Ti6In2P (P-62m)

This crystal was built from Ti6Ga2P (P-62m) by replacing Ga by In.

How was it computed?
Our DFT code relaxed the cell in r2SCAN, with our DFT code's soft PAW datasets, plane waves to 500 eV, Gaussian smearing of 0.1 eV. A copy was also relaxed with PBEsol (our DFT code).

Computing times, on virtual CPUs of a shared AMD EPYC server
Method | k-points | One run
r2SCAN (our DFT code) | 6×6×10 | 63 s on 1 CPU
PBEsol (our DFT code) | 6×6×10 | 48 s on 1 CPU
MS2 (GPAW) | 6×6×10 | not given
MS-PBEl (VASP) | 6×6×10 | not given
HSE06 (our DFT code) | 6×6×10 | 62 s on 8 CPUs
HISS (our DFT code) | 6×6×10 | 90 s on 8 CPUs
One run is the wall time to compute the 9-atom cell from scratch, at fixed geometry with those k-points, plus any analysis of its bands, orbitals and charges, which differs between methods.

The formation energy's elemental references include orthorhombic P. The resistivity is only the part that phonons cause in a perfect, ordered crystal, by the Boltzmann equation with harmonic phonons and no thermal expansion. In tests, half of 74 compounds measured 1.1 to 2 times r2SCAN's value, or 1.2 to 2.1 times PBEsol's, in part from their defects. A quarter measured more, carbides often several times as much, and a few about a third less than was computed. The mean over directions is the inverse of the mean conductivity, and is near a polycrystal's value.

What does the calculation predict?
Formation energy (eV/atom): r2SCAN gives −0.529, PBEsol gives −0.510
Volume per atom (Å³): r2SCAN gives 17.59, PBEsol gives 17.16
Resistivity from phonons at 300 K (mean over directions), in μΩ cm: r2SCAN gives 41.1, PBEsol gives 40.0
Bulk modulus (GPa): PBEsol gives 119

It has no band gap in r2SCAN, and the states at the Fermi level are mainly Ti d. It has none in HSE06 or HISS either.

What is known of its stability?
At 0 K, r2SCAN finds no imaginary vibration in a supercell of 144 atoms.

Where are the atoms?
The crystal is hexagonal (P-62m). Its primitive cell in extended XYZ format, in Å:
9
Lattice="7.241 0 0 -3.6205 6.2709 0 0 0 3.4859" pbc="T T T"
P 0 0 1.743
Ti 1.723 0 0
Ti 2.759 4.778 0
Ti -0.862 1.493 0
Ti 4.572 0 1.743
Ti 1.334 2.311 1.743
Ti -2.286 3.96 1.743
In 0 4.181 0
In 3.621 2.09 0